Relaxed structures from a DFT study of Si on As's site in AlAs (F-43m)

They can include metastable forms, forms that only their symmetry keeps from distorting, and reference structures, such as a clean host or a free molecule. Many lattices were held, and may come from another functional.

A supercell with the defect (32 Al, 31 As and 1 Si atoms, charge -1), relaxed in r2SCAN:
64
Lattice="0 11.3537 0 -11.3537 0 0 0 0 11.3537" pbc="T T T"
Al -11.319 0.035 0.034
Al -5.687 0.001 0
Al -8.549 2.805 0.034
Al -2.828 2.839 0
Al -5.676 5.678 0.004
Al 0.001 5.667 0
Al -8.515 8.526 0
Al -2.838 8.515 0.004
Si -9.935 1.419 1.42
As -4.258 1.419 1.42
As -7.092 4.262 1.409
As -1.424 4.262 1.43
As -9.935 7.096 1.42
As -4.258 7.096 1.42
As -7.092 9.93 1.43
As -1.424 9.93 1.409
Al -8.549 0.035 2.804
Al -2.828 0.001 2.838
Al -11.319 2.805 2.804
Al -5.687 2.839 2.838
Al -8.515 5.667 2.838
Al -2.839 5.678 2.833
Al -5.676 8.515 2.833
Al 0.001 8.526 2.838
As -7.092 1.409 4.262
As -1.424 1.429 4.263
As -9.945 4.262 4.263
As -4.258 4.257 4.258
As -7.097 7.096 4.258
As -1.419 7.096 4.258
As -9.925 9.93 4.263
As -4.258 9.935 4.258
Al -5.676 0.005 5.677
Al 0.001 0.001 5.666
Al -8.515 2.839 5.666
Al -2.839 2.834 5.677
Al -11.348 5.678 5.677
Al -5.678 5.675 5.675
Al -8.52 8.515 5.677
Al -2.836 8.518 5.675
As -9.935 1.419 7.096
As -4.258 1.419 7.097
As -7.097 4.257 7.097
As -1.419 4.257 7.096
As -9.935 7.096 7.097
As -4.258 7.096 7.097
As -7.097 9.935 7.096
As -1.419 9.935 7.097
Al -8.515 0.001 8.525
Al -2.838 0.005 8.514
Al -5.676 2.834 8.514
Al 0.001 2.839 8.525
Al -8.52 5.678 8.514
Al -2.836 5.675 8.517
Al -11.348 8.515 8.514
Al -5.678 8.518 8.517
As -7.092 1.429 9.93
As -1.424 1.409 9.931
As -9.925 4.262 9.93
As -4.258 4.257 9.935
As -7.097 7.096 9.935
As -1.419 7.096 9.935
As -9.945 9.93 9.931
As -4.258 9.935 9.935

A supercell with the defect (108 Al, 107 As and 1 Si atoms, charge -1), relaxed in r2SCAN:
216
Lattice="0 17.0306 0 -17.0306 0 0 0 0 17.0306" pbc="T T T"
Al -16.996 0.034 0.032
Al -11.369 -0.001 0
Al -5.672 0.002 0.002
Al -14.227 2.804 0.035
Al -8.52 2.836 0.002
Al -2.823 2.839 -0.001
Al -11.353 5.677 0.007
Al -5.676 5.676 0
Al -0.001 5.661 0
Al -14.194 8.51 0.002
Al -8.514 8.517 0
Al -2.837 8.514 -0.001
Al -17.029 11.359 0.002
Al -11.355 11.355 0
Al -5.678 11.352 0
Al -14.191 14.208 -0.001
Al -8.516 14.193 -0.001
Al -2.839 14.192 0.006
Si -15.612 1.418 1.42
As -9.941 1.419 1.42
As -4.251 1.419 1.419
As -12.768 4.263 1.409
As -7.096 4.256 1.419
As -1.426 4.264 1.43
As -15.612 7.089 1.42
As -9.93 7.101 1.419
As -4.263 7.101 1.42
As -12.774 9.934 1.419
As -7.096 9.934 1.419
As -1.418 9.935 1.419
As -15.611 12.779 1.419
As -9.929 12.767 1.42
As -4.263 12.768 1.419
As -12.767 15.605 1.43
As -7.096 15.612 1.419
As -1.425 15.606 1.407
Al -14.224 0.034 2.804
Al -8.52 0.002 2.836
Al -2.822 0 2.838
Al -16.996 2.806 2.804
Al -11.369 2.839 2.839
Al -5.672 2.837 2.836
Al -14.192 5.661 2.839
Al -8.516 5.676 2.839
Al -2.839 5.678 2.832
Al -17.029 8.511 2.836
Al -11.355 8.514 2.839
Al -5.678 8.517 2.838
Al -14.194 11.359 2.836
Al -8.514 11.352 2.838
Al -2.837 11.355 2.839
Al -11.353 14.191 2.832
Al -5.675 14.194 2.839
Al 0 14.209 2.838
As -12.767 1.408 4.264
As -7.096 1.419 4.257
As -1.424 1.431 4.263
As -15.623 4.264 4.264
As -9.935 4.256 4.257
As -4.258 4.259 4.259
As -12.774 7.095 4.257
As -7.096 7.096 4.259
As -1.421 7.096 4.259
As -15.611 9.935 4.257
As -9.934 9.934 4.258
As -4.258 9.935 4.258
As -12.772 12.773 4.259
As -7.096 12.773 4.258
As -1.417 12.774 4.256
As -15.6 15.606 4.263
As -9.935 15.61 4.259
As -4.256 15.613 4.256
Al -11.352 0.007 5.678
Al -5.675 0 5.675
Al 0 0 5.66
Al -14.191 2.839 5.661
Al -8.516 2.839 5.676
Al -2.839 2.832 5.677
Al -17.024 5.678 5.678
Al -11.355 5.675 5.675
Al -5.676 5.676 5.675
Al -14.192 8.515 5.676
Al -8.516 8.515 5.677
Al -2.837 8.515 5.675
Al -11.355 11.355 5.675
Al -5.676 11.355 5.676
Al 0 11.355 5.675
Al -14.198 14.192 5.677
Al -8.516 14.194 5.675
Al -2.836 14.194 5.675
As -15.611 1.419 7.09
As -9.929 1.419 7.102
As -4.263 1.42 7.101
As -12.774 4.256 7.096
As -7.096 4.258 7.097
As -1.421 4.259 7.096
As -15.612 7.101 7.102
As -9.935 7.096 7.096
As -4.258 7.096 7.096
As -12.772 9.934 7.097
As -7.096 9.935 7.096
As -1.42 9.935 7.096
As -15.611 12.768 7.101
As -9.934 12.773 7.096
As -4.257 12.773 7.096
As -12.772 15.61 7.096
As -7.096 15.611 7.096
As -1.417 15.613 7.095
Al -14.194 0.002 8.51
Al -8.514 0 8.517
Al -2.837 0 8.514
Al -17.029 2.837 8.51
Al -11.355 2.839 8.514
Al -5.678 2.838 8.516
Al -14.192 5.676 8.514
Al -8.516 5.677 8.515
Al -2.837 5.676 8.514
Al -11.354 8.515 8.515
Al -5.676 8.515 8.515
Al 0 8.517 8.517
Al -14.192 11.352 8.516
Al -8.516 11.354 8.515
Al -2.838 11.355 8.514
Al -11.355 14.194 8.514
Al -5.676 14.193 8.514
Al 0 14.194 8.514
As -12.774 1.419 9.935
As -7.096 1.419 9.935
As -1.418 1.419 9.934
As -15.612 4.256 9.935
As -9.934 4.258 9.935
As -4.258 4.258 9.935
As -12.772 7.096 9.935
As -7.096 7.096 9.935
As -1.42 7.096 9.935
As -15.611 9.934 9.935
As -9.934 9.934 9.935
As -4.258 9.935 9.934
As -12.772 12.772 9.935
As -7.096 12.773 9.934
As -1.42 12.773 9.934
As -15.611 15.612 9.934
As -9.934 15.611 9.935
As -4.258 15.611 9.934
Al -17.029 0.002 11.358
Al -11.355 0 11.355
Al -5.678 0 11.352
Al -14.194 2.836 11.359
Al -8.514 2.838 11.352
Al -2.837 2.839 11.355
Al -11.356 5.675 11.355
Al -5.676 5.677 11.354
Al 0 5.676 11.355
Al -14.193 8.516 11.352
Al -8.516 8.515 11.354
Al -2.838 8.515 11.354
Al -11.354 11.354 11.354
Al -5.676 11.354 11.354
Al 0 11.352 11.352
Al -14.192 14.193 11.355
Al -8.516 14.192 11.354
Al -2.837 14.194 11.354
As -15.612 1.419 12.78
As -9.93 1.419 12.768
As -4.263 1.419 12.768
As -12.772 4.258 12.774
As -7.096 4.258 12.773
As -1.418 4.256 12.774
As -15.611 7.101 12.768
As -9.935 7.096 12.773
As -4.258 7.096 12.773
As -12.772 9.934 12.773
As -7.096 9.934 12.773
As -1.42 9.934 12.773
As -15.612 12.767 12.768
As -9.935 12.773 12.773
As -4.258 12.773 12.773
As -12.774 15.612 12.774
As -7.096 15.611 12.773
As -1.421 15.61 12.773
Al -14.192 -0.001 14.208
Al -8.516 -0.001 14.193
Al -2.839 0.006 14.191
Al -11.354 2.831 14.192
Al -5.676 2.839 14.193
Al -0.001 2.839 14.208
Al -14.199 5.677 14.192
Al -8.517 5.675 14.194
Al -2.837 5.675 14.194
Al -11.356 8.514 14.194
Al -5.676 8.515 14.192
Al -0.001 8.514 14.193
Al -14.192 11.355 14.193
Al -8.516 11.354 14.192
Al -2.837 11.355 14.193
Al -17.024 14.191 14.191
Al -11.355 14.194 14.194
Al -5.676 14.194 14.193
As -12.768 1.43 15.606
As -7.096 1.419 15.613
As -1.426 1.408 15.605
As -15.601 4.263 15.606
As -9.935 4.258 15.611
As -4.257 4.256 15.613
As -12.772 7.095 15.611
As -7.096 7.096 15.611
As -1.418 7.095 15.613
As -15.612 9.934 15.613
As -9.934 9.934 15.611
As -4.258 9.934 15.611
As -12.774 12.773 15.613
As -7.096 12.772 15.611
As -1.421 12.773 15.61
As -15.623 15.605 15.605
As -9.935 15.612 15.613
As -4.258 15.61 15.61

A supercell with the defect (32 Al, 31 As and 1 Si atoms, charge -1), relaxed in HSE06 with r2SCAN's correction to the forces for the k-mesh:
64
Lattice="0 11.3524 0 -11.3524 0 0 0 0 11.3524" pbc="T T T"
Al -11.318 0.035 0.034
Al -5.686 0.001 0
Al -8.548 2.805 0.033
Al -2.827 2.838 0
Al -5.675 5.677 0.004
Al 0.001 5.666 0
Al -8.514 8.525 0
Al -2.838 8.514 0.004
Si -9.934 1.419 1.419
As -4.258 1.419 1.42
As -7.091 4.261 1.409
As -1.424 4.261 1.43
As -9.934 7.095 1.42
As -4.258 7.095 1.42
As -7.092 9.929 1.43
As -1.424 9.929 1.409
Al -8.548 0.035 2.803
Al -2.827 0.001 2.837
Al -11.318 2.804 2.803
Al -5.686 2.838 2.837
Al -8.514 5.666 2.837
Al -2.838 5.677 2.833
Al -5.675 8.514 2.833
Al 0.001 8.525 2.837
As -7.092 1.408 4.262
As -1.424 1.429 4.262
As -9.945 4.261 4.262
As -4.258 4.256 4.257
As -7.096 7.095 4.257
As -1.419 7.095 4.257
As -9.923 9.929 4.262
As -4.258 9.933 4.257
Al -5.675 0.005 5.676
Al 0.001 0.001 5.665
Al -8.514 2.838 5.665
Al -2.838 2.834 5.676
Al -11.347 5.677 5.676
Al -5.678 5.675 5.674
Al -8.519 8.514 5.676
Al -2.836 8.517 5.674
As -9.934 1.419 7.096
As -4.258 1.418 7.096
As -7.096 4.256 7.096
As -1.419 4.256 7.096
As -9.934 7.095 7.096
As -4.258 7.095 7.096
As -7.096 9.934 7.096
As -1.419 9.933 7.096
Al -8.514 0.001 8.525
Al -2.838 0.005 8.513
Al -5.675 2.834 8.513
Al 0.001 2.838 8.525
Al -8.518 5.677 8.513
Al -2.836 5.675 8.516
Al -11.347 8.514 8.513
Al -5.678 8.517 8.516
As -7.091 1.429 9.929
As -1.424 1.408 9.93
As -9.923 4.261 9.929
As -4.257 4.256 9.935
As -7.096 7.095 9.934
As -1.419 7.095 9.935
As -9.945 9.929 9.93
As -4.258 9.934 9.935

A supercell with the defect (32 Al, 31 As and 1 Si atoms, charge -1), relaxed in PBEsol with r2SCAN's correction to the forces for the k-mesh:
64
Lattice="0 11.3638 0 -11.3638 0 0 0 0 11.3638" pbc="T T T"
Al -11.328 0.036 0.034
Al -5.693 0 0
Al -8.558 2.806 0.035
Al -2.83 2.841 0
Al -5.681 5.683 0.005
Al 0.001 5.671 0
Al -8.523 8.534 0
Al -2.841 8.523 0.004
Si -9.944 1.42 1.421
As -4.262 1.42 1.421
As -7.1 4.264 1.409
As -1.425 4.264 1.433
As -9.944 7.102 1.421
As -4.262 7.102 1.421
As -7.1 9.939 1.433
As -1.423 9.94 1.408
Al -8.557 0.036 2.805
Al -2.828 0.001 2.84
Al -11.328 2.807 2.805
Al -5.693 2.841 2.84
Al -8.523 5.671 2.84
Al -2.841 5.684 2.836
Al -11.362 8.535 2.84
Al -5.68 8.522 2.836
As -7.1 1.408 4.265
As -1.424 1.433 4.265
As -9.956 4.264 4.266
As -4.262 4.26 4.261
As -7.104 7.102 4.261
As -1.42 7.103 4.26
As -9.931 9.94 4.264
As -4.261 9.944 4.26
Al -11.363 0.001 5.669
Al -5.68 0.005 5.682
Al -8.523 2.841 5.67
Al -2.841 2.837 5.682
Al -11.359 5.684 5.682
Al -5.684 5.68 5.68
Al -8.527 8.523 5.682
Al -2.838 8.525 5.679
As -9.944 1.42 7.103
As -4.262 1.42 7.103
As -7.104 4.26 7.103
As -1.42 4.26 7.103
As -9.944 7.102 7.103
As -4.262 7.102 7.103
As -7.104 9.944 7.103
As -1.419 9.944 7.102
Al -8.523 0 8.534
Al -2.841 0.005 8.521
Al -5.681 2.836 8.522
Al 0.001 2.841 8.534
Al -8.528 5.683 8.522
Al -2.839 5.68 8.525
Al -11.359 8.522 8.521
Al -5.684 8.525 8.524
As -7.1 1.432 9.941
As -1.424 1.408 9.941
As -9.932 4.264 9.941
As -4.262 4.26 9.945
As -7.104 7.102 9.945
As -1.42 7.102 9.945
As -9.956 9.939 9.941
As -4.262 9.944 9.945
